Relaxed structures: CsPbCl3

Biaxial strain was applied to CsPbCl3 in the (001) plane. Positive strain is tensile. The atoms and the rest of the lattice relaxed, so that the only stress is the imposed one.

CsPbCl3 (Pm-3m), unstable to distortion according to a learned potential, relaxed in PBE (Quantum ESPRESSO):
{"group": "Pm-3m", "cell": {"a": 5.725}, "sites": [["Cl", "3c", 0, 0.5, 0.5], ["Cs", "1a", 0, 0, 0], ["Pb", "1b", 0.5, 0.5, 0.5]]}

CsPbCl3 (Pm-3m), -1.6% biaxial strain in the (001) plane, relaxed in PBE (Quantum ESPRESSO):
{"group": "P4/mmm", "cell": {"a": 5.634, "c": 5.757}, "sites": [["Cl", "1c", 0.5, 0.5, 0], ["Cl", "2e", 0, 0.5, 0.5], ["Cs", "1a", 0, 0, 0], ["Pb", "1d", 0.5, 0.5, 0.5]]}

CsPbCl3 (Pm-3m), -0.8% biaxial strain in the (001) plane, relaxed in PBE (Quantum ESPRESSO):
{"group": "P4/mmm", "cell": {"a": 5.68, "c": 5.741}, "sites": [["Cl", "1c", 0.5, 0.5, 0], ["Cl", "2e", 0, 0.5, 0.5], ["Cs", "1a", 0, 0, 0], ["Pb", "1d", 0.5, 0.5, 0.5]]}

CsPbCl3 (Pm-3m), +0.8% biaxial strain in the (001) plane, relaxed in PBE (Quantum ESPRESSO):
{"group": "P4/mmm", "cell": {"a": 5.771, "c": 5.711}, "sites": [["Cl", "1c", 0.5, 0.5, 0], ["Cl", "2e", 0, 0.5, 0.5], ["Cs", "1a", 0, 0, 0], ["Pb", "1d", 0.5, 0.5, 0.5]]}

CsPbCl3 (Pm-3m), +1.6% biaxial strain in the (001) plane, relaxed in PBE (Quantum ESPRESSO):
{"group": "P4/mmm", "cell": {"a": 5.817, "c": 5.697}, "sites": [["Cl", "1c", 0.5, 0.5, 0], ["Cl", "2e", 0, 0.5, 0.5], ["Cs", "1a", 0, 0, 0], ["Pb", "1d", 0.5, 0.5, 0.5]]}

CsPbCl3 (Pm-3m), +1.6% biaxial strain in the (001) plane, other dimensions held, relaxed in PBE (Quantum ESPRESSO):
{"group": "P4/mmm", "cell": {"a": 5.817, "c": 5.725}, "sites": [["Cl", "1c", 0.5, 0.5, 0], ["Cl", "2e", 0, 0.5, 0.5], ["Cs", "1a", 0, 0, 0], ["Pb", "1d", 0.5, 0.5, 0.5]]}
